Relaxed structures: TlAuSe

In TlAuSe, one Se atom in 12 was replaced by P, Sb or Bi. All runs used one cell of 36 atoms, in which the atoms and the lattice relaxed.

TlAuSe (C2/m), relaxed in r2SCAN:
{"group": "C2/m", "cell": {"a": 10.737, "b": 6.728, "c": 5.559, "beta": 121.15}, "sites": [["Au", "4f", 0.25, 0.25, 0.5], ["Se", "4i", 0.2497, 0.5, 0.1805], ["Tl", "2a", 0, 0, 0], ["Tl", "2d", 0, 0.5, 0.5]]}

TlAuSe (C2/m), relaxed in PBEsol:
{"group": "C2/m", "cell": {"a": 10.564, "b": 6.374, "c": 5.592, "beta": 121.95}, "sites": [["Au", "4f", 0.25, 0.25, 0.5], ["Se", "4i", 0.2498, 0.5, 0.1685], ["Tl", "2a", 0, 0, 0], ["Tl", "2d", 0, 0.5, 0.5]]}

P substituting for Se in TlAuSe (C2/m), 1 in 12, relaxed in r2SCAN:
36
Lattice="0 -9.1492 -5.483 0 -9.1527 5.4888 -10.2058 -4.5746 -2.7415" pbc="T T T"
Au -5.126 -11.434 -6.847
Au -8.562 -11.431 -6.698
Tl -6.802 -13.738 -5.488
Tl 0 -9.135 -5.449
Se -3.395 -11.445 -5.124
Au -8.521 -16.038 -4.132
Au -5.105 -16.015 -4.105
Au -5.079 -6.859 -4.106
Au -1.644 -6.856 -3.956
Se 0 -11.508 -3.161
Se -6.812 -11.443 -3.109
Tl -3.392 -13.75 -2.721
Tl -3.404 -9.163 -2.747
Se -6.826 -16.006 -2.37
Se -6.811 -6.87 -2.383
P 0 -6.867 -2.335
Au -1.685 -11.464 -1.39
Au -8.521 -11.444 -1.364
Au -5.101 -11.44 -1.364
Se -3.394 -6.868 -0.368
Se -3.32 -16.007 -0.31
Tl 0 -9.036 -0.21
Tl 0 -4.7 -0.219
Tl -6.793 -18.283 0.002
Tl -6.803 -13.707 0.025
Tl 0 -13.735 0.041
Tl -6.814 -9.176 0.021
Se -3.38 -11.431 0.371
Au -8.518 -15.989 1.357
Au -1.685 -6.869 1.378
Se 0 -11.363 2.333
Se -6.886 -11.432 2.431
Tl -3.413 -13.708 2.743
Tl -3.403 -9.132 2.767
Se 0 -6.869 3.143
Au -1.688 -11.414 4.098

P substituting for Se in TlAuSe (C2/m), 1 in 12, relaxed in PBEsol:
36
Lattice="0 -8.8934 -5.4968 0 -8.8974 5.5037 -9.7203 -4.4467 -2.7484" pbc="T T T"
Au -4.884 -11.109 -6.862
Au -8.141 -11.111 -6.706
Tl -6.474 -13.363 -5.501
Tl 0 -8.878 -5.435
Se -3.224 -11.128 -5.075
Au -8.124 -15.605 -4.149
Au -4.836 -6.662 -4.114
Au -1.58 -6.665 -3.958
Se 0 -11.228 -3.249
Se -6.509 -11.124 -3.185
Tl -3.246 -8.916 -2.752
Tl -3.24 -13.374 -2.724
Se -6.504 -15.553 -2.324
Se -6.497 -6.682 -2.327
P 0 -6.676 -2.271
Au -1.596 -11.159 -1.401
Au -8.133 -11.126 -1.366
Au -4.864 -11.124 -1.379
Se -3.156 -15.556 -0.379
Se -3.212 -6.677 -0.437
Tl 0 -8.799 -0.208
Tl 0 -4.556 -0.22
Tl -6.464 -17.758 0.006
Tl -6.468 -13.316 0.035
Tl -6.48 -8.927 0.024
Tl 0 -13.355 0.062
Se -3.216 -11.107 0.425
Au -8.123 -15.529 1.358
Au -4.856 -6.678 1.37
Au -1.588 -6.679 1.383
Se 0 -11.007 2.261
Se -6.564 -11.109 2.369
Tl -3.257 -13.312 2.754
Tl -3.253 -8.87 2.783
Se 0 -6.683 3.233
Au -1.597 -11.082 4.107

Sb substituting for Se in TlAuSe (C2/m), 1 in 12, relaxed in r2SCAN:
36
Lattice="0 -9.0774 -5.565 0 -9.1104 5.6192 -10.1765 -4.5387 -2.7825" pbc="T T T"
Tl -6.798 -13.584 -5.524
Tl -6.801 -9.103 -5.538
Se -3.438 -11.301 -5.184
Au -8.53 -15.921 -4.191
Au -5.179 -15.894 -4.113
Au -8.46 -6.802 -4.129
Se 0 -11.25 -3.211
Se -6.694 -11.346 -3.097
Tl -3.42 -13.624 -2.793
Tl -3.376 -4.564 -2.756
Tl -3.379 -9.045 -2.741
Se -6.898 -15.951 -2.374
Se -6.738 -6.762 -2.402
Sb 0 -6.904 -2.322
Au -8.387 -20.458 -1.373
Au -8.439 -11.361 -1.39
Au -1.647 -11.382 -1.408
Au -4.997 -11.355 -1.331
Au -1.717 -2.263 -1.347
Se -3.474 -15.893 -0.427
Se -3.483 -6.808 -0.315
Tl 0 -13.722 0.03
Tl -6.734 -13.633 0.029
Tl -6.756 -9.085 -0.01
Tl 0 -4.479 0.117
Tl 0 -9.251 0.257
Se -3.278 -11.413 0.408
Au -5.091 -15.91 1.408
Au -1.79 -15.919 1.41
Au -1.737 -6.822 1.393
Se -6.703 -11.355 2.355
Se 0 -11.503 2.535
Tl -3.443 -9.094 2.811
Se 0 -6.81 3.114
Au -5.086 -11.372 4.191
Tl 0 -9 5.532

Sb substituting for Se in TlAuSe (C2/m), 1 in 12, relaxed in PBEsol:
36
Lattice="0 -8.8099 -5.5839 0 -8.8479 5.6482 -9.6837 -4.4049 -2.7919" pbc="T T T"
Tl -6.472 -8.819 -5.559
Tl -6.463 -13.2 -5.537
Se -3.259 -10.975 -5.128
Au -8.114 -15.473 -4.191
Au -4.906 -15.429 -4.146
Au -8.055 -6.578 -4.148
Se 0 -10.936 -3.269
Se -6.403 -11.016 -3.185
Tl -3.254 -13.235 -2.789
Tl -3.211 -4.414 -2.767
Tl -3.221 -8.795 -2.745
Se -6.538 -15.485 -2.326
Sb 0 -6.707 -2.271
Se -6.425 -6.57 -2.336
Au -7.957 -19.861 -1.364
Au -1.57 -11.068 -1.399
Au -8.044 -11.028 -1.382
Au -4.778 -11.024 -1.354
Au -1.629 -2.173 -1.356
Se -3.33 -15.434 -0.475
Se -3.28 -6.611 -0.393
Tl 0 -17.541 0.002
Tl -6.419 -13.239 0.028
Tl -6.43 -8.83 0.002
Tl 0 -13.322 0.062
Tl 0 -4.347 0.094
Tl 0 -8.966 0.224
Se -3.145 -11.08 0.466
Au -4.851 -15.452 1.442
Au -1.727 -15.456 1.427
Au -1.639 -6.623 1.41
Se -6.354 -11.029 2.317
Se 0 -11.135 2.474
Tl -3.264 -8.834 2.82
Se 0 -6.607 3.219
Au -4.832 -11.047 4.234

Bi substituting for Se in TlAuSe (C2/m), 1 in 12, relaxed in r2SCAN:
36
Lattice="0 -9.0462 -5.5755 0 -9.095 5.6552 -10.171 -4.5231 -2.7877" pbc="T T T"
Tl -6.783 -13.533 -5.539
Tl -6.802 -9.091 -5.547
Se -3.447 -11.26 -5.193
Au -8.531 -15.859 -4.185
Au -5.19 -15.847 -4.109
Au -8.448 -6.783 -4.128
Se 0 -11.138 -3.202
Se -6.675 -11.313 -3.093
Tl -3.424 -13.585 -2.787
Tl -3.388 -9.01 -2.751
Tl -3.369 -4.568 -2.759
Se -6.905 -15.925 -2.366
Se -6.724 -6.737 -2.405
Bi 0 -6.92 -2.269
Au -8.351 -20.409 -1.389
Au -8.429 -11.326 -1.397
Au -1.64 -11.336 -1.397
Au -4.981 -11.323 -1.321
Au -1.723 -2.259 -1.34
Se -3.507 -15.846 -0.441
Se -3.496 -6.79 -0.306
Tl 0 -13.71 0.048
Tl -6.72 -13.597 0.038
Tl -6.747 -9.062 0.001
Tl 0 -4.388 0.223
Se -3.266 -11.402 0.422
Tl 0 -9.304 0.393
Au -5.098 -15.872 1.42
Au -1.82 -15.886 1.399
Au -1.742 -6.803 1.391
Se -6.664 -11.323 2.347
Se 0 -11.526 2.585
Tl -3.451 -9.073 2.826
Se 0 -6.783 3.109
Au -5.073 -11.349 4.207
Tl 0 -8.948 5.538

Bi substituting for Se in TlAuSe (C2/m), 1 in 12, relaxed in PBEsol:
36
Lattice="0 -8.7581 -5.5927 0 -8.8181 5.6933 -9.6971 -4.379 -2.7963" pbc="T T T"
Tl -6.488 -8.788 -5.569
Tl -6.456 -13.117 -5.546
Se -3.277 -10.906 -5.134
Au -8.131 -15.378 -4.174
Au -4.934 -15.34 -4.127
Au -8.055 -6.543 -4.142
Se -6.379 -10.956 -3.174
Se 0 -10.786 -3.245
Tl -3.258 -13.159 -2.783
Tl -3.209 -4.409 -2.773
Tl -3.241 -8.738 -2.749
Se -6.563 -15.423 -2.305
Se -6.42 -6.527 -2.337
Bi 0 -6.736 -2.225
Au -7.94 -19.776 -1.375
Au -8.041 -10.973 -1.391
Au -1.566 -10.999 -1.378
Au -4.763 -10.961 -1.331
Au -1.643 -2.164 -1.346
Se -3.372 -15.35 -0.474
Se -3.318 -6.577 -0.377
Tl -6.418 -13.173 0.047
Tl -6.439 -8.78 0.014
Tl 0 -13.288 0.075
Tl 0 -4.256 0.201
Tl 0 -9.008 0.384
Se -3.134 -11.044 0.492
Au -1.757 -15.397 1.421
Au -1.657 -6.594 1.405
Au -4.87 -15.387 1.463
Se -6.325 -10.971 2.322
Se 0 -11.164 2.547
Tl -3.279 -8.794 2.843
Se 0 -6.572 3.202
Au -4.827 -11.007 4.26
Tl 0 -8.668 5.584
